Crystal record: In3Al2GaN6 (C2/m)

This crystal was derived from InAlN2 (R-3m; itself made from AlN by substitution) by replacing 33.3% of the Al by Ga in an ordered pattern.

PBE: plane-wave DFT (our DFT code), gave the structure
HSE06@PBE: hybrid DFT (GPAW), at the PBE geometry
PET-OMat-S: machine-learned potential, relaxed for itself

Computing times, on virtual CPUs of a shared Intel Xeon (Granite Rapids) server
Method | k-points | One run
PBE (our DFT code) | 6×6×5 | 79 s on 1 CPU
r2SCAN (our DFT code) | 6×6×5 | 39 s on 1 CPU
HSE06@PBE (GPAW) | 3×3×3 | not given
PET-OMat-S | n/a | under 1 s on 1 CPU
One run is the wall time to compute the 12-atom cell from scratch, at fixed geometry with those k-points, plus any analysis of its bands, orbitals and charges, which differs between methods.

The HSE06@PBE k-mesh misses a band edge, which was reached by a step of 0.19 eV along the PBE bands.

Band gap (eV): PBE gives 1.15, HSE06@PBE gives 2.15
Formation energy (eV/atom): PBE gives −0.104, PET-OMat-S gives −0.187
Volume per atom (Å³): PBE gives 10.93, PET-OMat-S gives 10.95
Bulk modulus (GPa): PBE gives 192, PET-OMat-S gives 189
Harmonic-mean hole mass (m_e): PBE gives 0.59
Shear modulus (GPa): PBE gives 111, PET-OMat-S gives 101

In PBE the gap is direct in this ordered cell; the valence edge is mainly N p. r2SCAN in our DFT code disagrees on the formation energy, giving −0.349 eV/atom.

At 0 K, PBE finds no imaginary vibration at the zone centre. Its PBE energy of mixing from InAlN2 and InGaN2 in the R-3m structure is +4 meV/atom.

Monoclinic, C2/m (No. 12), with a = 5.419 Å, b = 9.381 Å, c = 5.471 Å, β = 109.3°
N 4i (0.733, 0, 0.221), 8j (0.243, 0.170, 0.218)
Ga 2a (0, 0, 0)
Al 4g (0, 0.332, 0)
In 2d (0, 1/2, 1/2), 4h (0, 0.166, 1/2)

Al has 6 N at 2.11 to 2.12 Å; In has 6 N at 2.28 to 2.33 Å; Ga has 6 N at 2.16 to 2.17 Å.